Crystal record: SrScAgTe3 (Cmcm)

SrScAgTe3 was modelled from SrScAgTe3 (P21/m) by relaxing it anew from a structure of space group Cmcm.

VASP relaxed the cell in r2SCAN, with PBE PAW potentials (Sc_sv, Sr_sv, Ag, Te), a 450 eV cutoff, Gaussian smearing of 0.02 eV. That geometry also served for the hybrid HSE06 (VASP). A copy was also relaxed with PBEsol (VASP) and the machine-learned potential MACE-MPA-0+D3(BJ).

Computing times, on virtual CPUs of a shared Intel Xeon server
Method | k-points | One run
r2SCAN (VASP) | 6×6×2 | 4.4 min on 8 CPUs
PBEsol (VASP) | 6×6×2 | 4.9 min on 2 CPUs
HSE06 (VASP) | 5×5×2 | 93 min on 16 CPUs
MACE-MPA-0+D3(BJ) | n/a | under 1 s on 1 CPU
One run is the wall time to compute the 12-atom cell from scratch, at fixed geometry with those k-points, plus any analysis of its bands, orbitals and charges, which differs between methods. Semilocal runs correct the energies, forces and stresses of HSE06 (VASP) for a coarse k-mesh, and a single run's time leaves them out.

Spin-orbit coupling is left out of the properties listed below, though the crystal holds Te. The HSE06 k-mesh is coarse, which can put its gap about 0.05 eV off.

Orthorhombic, Cmcm (No. 63), with a = 4.349 Å, b = 14.554 Å, c = 11.177 Å
Sc 4a (0, 0, 0)
Sr 4c (0, 0.2385, 1/4)
Ag 4c (0, 0.5318, 1/4)
Te 4c (0, 0.0858, 3/4), 8f (0, 0.6377, 0.0467)

Sc has 6 Te at 3.00 to 3.06 Å.

Property | r2SCAN | HSE06 | PBEsol | MACE-MPA-0+D3(BJ)
Band gap (eV) | 0.72 | 1.15 | 0.27 | n/a
Formation energy (eV/atom) | −1.285 | n/a | −1.098 | −1.123
Volume per atom (Å³) | 29.48 | n/a | 27.92 | 27.73
Bulk modulus (GPa) | 41 | n/a | 44 | 41
Harmonic-mean electron mass (m_e) | 0.676 | n/a | n/a | n/a
Harmonic-mean hole mass (m_e) | 0.31 | n/a | n/a | n/a
Shear modulus (GPa) | 16 | n/a | 20 | 21
Debye temperature from elasticity (K) | 180 | n/a | 198 | 200

In r2SCAN the gap is indirect; the valence edge is mainly Te p; the conduction edge is mainly Sc d.

At 0 K, PBEsol finds no imaginary vibration at the zone centre. In r2SCAN another structure, of space group P21/m, lies 34 meV/atom lower.